Relaxed structures: SiO2

Films of SiO2 with (001) faces were cut to different thicknesses. Each has the bulk's composition, and bare surfaces. The in-plane lattice was held at the bulk's, and all atoms relaxed.

The (001) surface of SiO2 (P41212), 6.9 Å film, relaxed in LDA (VASP):
12
Lattice="4.9569 0 0 0 4.9569 0 0 0 19.0779" pbc="T T F"
O 1.726 3.815 6.717
Si 3.057 3.434 7.342
O 3.689 1.963 7.462
O 4.018 4.401 8.195
Si 4.147 0.986 8.667
O 0.711 1.242 9.127
O 3.19 1.237 9.951
Si 1.669 1.492 10.411
O 1.54 3.034 10.883
O 1.211 0.515 11.616
Si 0.579 4.002 11.736
O 4.204 3.62 12.361

The (001) surface of SiO2 (P41212), 8.6 Å film, relaxed in LDA (VASP):
15
Lattice="4.9569 0 0 0 4.9569 0 0 0 20.7992" pbc="T T F"
O 1.601 3.811 6.705
Si 2.941 3.471 7.336
O 3.621 2.02 7.449
O 3.859 4.46 8.206
Si 4.046 1.04 8.664
O 0.614 1.245 9.134
O 3.099 1.365 9.943
Si 1.561 1.561 10.4
O 1.365 3.099 10.856
O 1.245 0.614 11.666
Si 1.04 4.046 12.135
O 4.46 3.859 12.593
O 2.02 3.621 13.351
Si 3.471 2.941 13.463
O 3.811 1.601 14.095
